Relaxed structures: TiGe2

The crystal structure of TiGe2 was changed from Immm to Cmcm, Fddd or AlB2 type. The composition was held, and the atoms and the lattice relaxed within each structure's symmetry.

TiGe2 (Cmcm), relaxed in PBE:
{"group": "Cmcm", "cell": {"a": 3.694, "b": 14.334, "c": 3.714}, "sites": [["Ge", "4c", 0, 0.2502, 0.25], ["Ge", "4c", 0, 0.4372, 0.75], ["Ti", "4c", 0, 0.1051, 0.75]]}

TiGe2 (P6/mmm), relaxed in PBE:
{"group": "P6/mmm", "cell": {"a": 4.668, "c": 2.671}, "sites": [["Ge", "2d", "1/3", "2/3", 0.5], ["Ti", "1a", 0, 0, 0]]}
